Relaxed structures: LiPd2Sn

One point defect at a time was put into LiPd2Sn: Sn-on-Li antisite; Pd vacancy. The perfect cell has 32 atoms. Its lattice was held, and the atoms relaxed.

A neutral Sn-on-Li antisite in LiPd2Sn (Fm-3m), 32-atom cell, relaxed in r2SCAN (VASP):
{"group": "Fm-3m", "cell": {"a": 12.593}, "sites": [["Li", "4a", 0, 0, 0], ["Li", "24d", 0, 0.25, 0.25], ["Pd", "32f", 0.1243, 0.1243, 0.3757], ["Pd", "32f", 0.1266, 0.1266, 0.1266], ["Sn", "4b", 0, 0, 0.5], ["Sn", "8c", 0.25, 0.25, 0.25], ["Sn", "24e", 0, 0, 0.2422]]}

A neutral Sn-on-Li antisite in LiPd2Sn (Fm-3m), 32-atom cell, relaxed in PBEsol (GPAW):
{"group": "Fm-3m", "cell": {"a": 12.518}, "sites": [["Li", "4a", 0, 0, 0], ["Li", "24d", 0, 0.25, 0.25], ["Pd", "32f", 0.1243, 0.1243, 0.3757], ["Pd", "32f", 0.1266, 0.1266, 0.1266], ["Sn", "4b", 0, 0, 0.5], ["Sn", "8c", 0.25, 0.25, 0.25], ["Sn", "24e", 0, 0, 0.2424]]}

A neutral Pd vacancy in LiPd2Sn (Fm-3m), 32-atom cell, relaxed in r2SCAN (VASP):
{"group": "F-43m", "cell": {"a": 12.593}, "sites": [["Li", "16e", 0.1244, 0.1244, 0.3756], ["Li", "16e", 0.1307, 0.1307, 0.8693], ["Pd", "4a", 0, 0, 0], ["Pd", "4b", 0, 0, 0.5], ["Pd", "4c", 0.25, 0.25, 0.25], ["Pd", "24f", 0, 0, 0.2504], ["Pd", "24g", 0.0041, 0.25, 0.25], ["Sn", "16e", 0.1243, 0.1243, 0.1243], ["Sn", "16e", 0.1275, 0.1275, 0.6275]]}

A neutral Pd vacancy in LiPd2Sn (Fm-3m), 32-atom cell, relaxed in PBEsol (GPAW):
{"group": "F-43m", "cell": {"a": 12.518}, "sites": [["Li", "16e", 0.1238, 0.1238, 0.3762], ["Li", "16e", 0.1302, 0.1302, 0.8698], ["Pd", "4a", 0, 0, 0], ["Pd", "4b", 0, 0, 0.5], ["Pd", "4c", 0.25, 0.25, 0.25], ["Pd", "24f", 0, 0, 0.2504], ["Pd", "24g", 0.0043, 0.25, 0.25], ["Sn", "16e", 0.1242, 0.3758, 0.3758], ["Sn", "16e", 0.1278, 0.1278, 0.6278]]}
